Relaxed structures: TaMoN2

The amount of Nb in TaMoN2 was varied, by putting it in place of one Ta atom (6-fold site) in cells of 36 and 24 atoms. In each cell the atoms and the lattice relaxed.

TaMoN2 (P-6), relaxed in r2SCAN:
{"group": "P-6", "cell": {"a": 5.17, "c": 5.759}, "sites": [["Mo", "1d", "1/3", "2/3", 0.5], ["Mo", "1e", "2/3", "1/3", 0], ["Mo", "1f", "2/3", "1/3", 0.5], ["N", "6l", 0.0019, 0.6113, 0.2514], ["Ta", "1c", "1/3", "2/3", 0], ["Ta", "2g", 0, 0, 0.2486]]}

Nb substituting for Ta (6-fold site) in TaMoN2 (P-6), 11.1% Nb, relaxed in r2SCAN:
{"group": "R3", "cell": {"a": 8.954, "c": 17.282}, "sites": [["Mo", "3a", 0, 0, 0.1668], ["Mo", "3a", 0, 0, 0.4999], ["Mo", "3a", 0, 0, 0.8332], ["Mo", "9b", 0.0001, 0.3328, 0.8333], ["Mo", "9b", 0.0013, 0.3338, 0], ["N", "9b", 0.2024, 0.0737, 0.9163], ["N", "9b", 0.2025, 0.0737, 0.0837], ["N", "9b", 0.2027, 0.0735, 0.583], ["N", "9b", 0.2027, 0.0737, 0.7502], ["N", "9b", 0.2032, 0.463, 0.0847], ["N", "9b", 0.2033, 0.4628, 0.9154], ["Nb", "3a", 0, 0, 0.3333], ["Ta", "3a", 0, 0, 0], ["Ta", "3a", 0, 0, 0.6666], ["Ta", "9b", 0.0002, 0.6668, 0.917], ["Ta", "9b", 0.0004, 0.667, 0.083]]}

Nb substituting for Ta (6-fold site) in TaMoN2 (P-6), 11.1% Nb, relaxed in PBEsol:
{"group": "R3", "cell": {"a": 8.901, "c": 17.183}, "sites": [["Mo", "3a", 0, 0, 0.1669], ["Mo", "3a", 0, 0, 0.4998], ["Mo", "3a", 0, 0, 0.8333], ["Mo", "9b", 0.0001, 0.3329, 0.8333], ["Mo", "9b", 0.0012, 0.3338, 0], ["N", "9b", 0.2022, 0.4635, 0.0847], ["N", "9b", 0.2022, 0.0723, 0.9161], ["N", "9b", 0.2023, 0.4634, 0.9154], ["N", "9b", 0.2023, 0.0723, 0.0839], ["N", "9b", 0.2025, 0.072, 0.5828], ["N", "9b", 0.2025, 0.0722, 0.7504], ["Nb", "3a", 0, 0, 0.3333], ["Ta", "3a", 0, 0, 0.0001], ["Ta", "3a", 0, 0, 0.6666], ["Ta", "9b", 0.0003, 0.6668, 0.9168], ["Ta", "9b", 0.0004, 0.6669, 0.0832]]}

Nb substituting for Ta (6-fold site) in TaMoN2 (P-6), 16.7% Nb, relaxed in r2SCAN:
{"group": "P-6", "cell": {"a": 5.17, "c": 11.52}, "sites": [["Mo", "1c", "1/3", "2/3", 0], ["Mo", "1d", "1/3", "2/3", 0.5], ["Mo", "2g", 0, 0, 0.2496], ["Mo", "2h", "1/3", "2/3", 0.2506], ["N", "6l", 0.055, 0.724, 0.3745], ["N", "6l", 0.0563, 0.7221, 0.1266], ["Nb", "1a", 0, 0, 0], ["Ta", "1b", 0, 0, 0.5], ["Ta", "2i", "2/3", "1/3", 0.1249], ["Ta", "2i", "2/3", "1/3", 0.3758]]}

Nb substituting for Ta (6-fold site) in TaMoN2 (P-6), 16.7% Nb, relaxed in PBEsol:
{"group": "P-6", "cell": {"a": 5.14, "c": 11.449}, "sites": [["Mo", "1c", "1/3", "2/3", 0], ["Mo", "1d", "1/3", "2/3", 0.5], ["Mo", "2g", 0, 0, 0.2495], ["Mo", "2h", "1/3", "2/3", 0.2504], ["N", "6l", 0.0578, 0.7257, 0.3741], ["N", "6l", 0.0589, 0.7242, 0.1266], ["Nb", "1a", 0, 0, 0], ["Ta", "1b", 0, 0, 0.5], ["Ta", "2i", "2/3", "1/3", 0.125], ["Ta", "2i", "2/3", "1/3", 0.3755]]}
